Al2In6Sb7As (Cm)

This crystal was built from In8P7As (Fmm2; itself made from InP by substitution) by replacing P by Sb, then replacing 25% of the In by Al in an ordered pattern.

Method
Structure relaxed by PBEsol in the program VASP. Also run on that structure: the hybrid PBEsol0 (VASP) and LAK (VASP). Relaxed separately: the machine-learned potential PET-OMAD-S.

Computing times, on virtual CPUs of a shared server
Method | k-points | One run
PBEsol (VASP) | 4×4×4 | 2.9 min on 6 CPUs
LAK (VASP) | 4×4×4 | 13 min on 8 CPUs
PBEsol0 (VASP) | 2×2×2 | 9 min on 8 CPUs
PET-OMAD-S | n/a | under 1 s on 1 CPU
One run is the wall time to compute the 16-atom cell from scratch, at fixed geometry with those k-points, plus any analysis of its bands, orbitals and charges, which differs between methods.

Structure
The crystal is monoclinic (Cm). Its primitive cell in fractional coordinates:
a, b, c = 11.015, 7.798, 10.075 Å; α, β, γ = 75.12°, 43.12°, 62.01°
Sb 0.6187 0.126 0.874
Sb 0.1233 0.615 0.385
Sb 0.5118 0.7461 0.7341
Sb 0.8792 0.8633 0.1367
Sb 0.2457 0.0133 0.5084
Sb 0.9919 0.2659 0.2539
Sb 0.7674 0.4916 0.9867
As 0.3631 0.3786 0.6214
In 0.502 0.502 0.9978
In 0.0018 0.0022 0.498
In 0.3661 0.1379 0.8621
In 0.7323 0.2548 0.2664
In 0.2535 0.7336 0.7452
In 0.6264 0.8729 0.1271
Al 0.136 0.375 0.625
Al 0.8809 0.6216 0.3784

Stability
At 0 K, PET-OMAD-S finds no imaginary vibration in a supercell of 32 atoms. Its PBEsol energy of mixing from In8Sb7As and Al8Sb7As in the Fmm2 structure is +4 meV/atom.

Properties
Band gap (eV): PBEsol gives 0.04, PBEsol0 gives 1.37, LAK gives 0.79
Formation energy (eV/atom): PBEsol gives −0.096, PET-OMAD-S gives −0.098
Volume per atom (Å³): PBEsol gives 32.31, PET-OMAD-S gives 32.21
Bulk modulus (GPa): PET-OMAD-S gives 45

The PBEsol gap is so narrow that the bands may be crossed or inverted.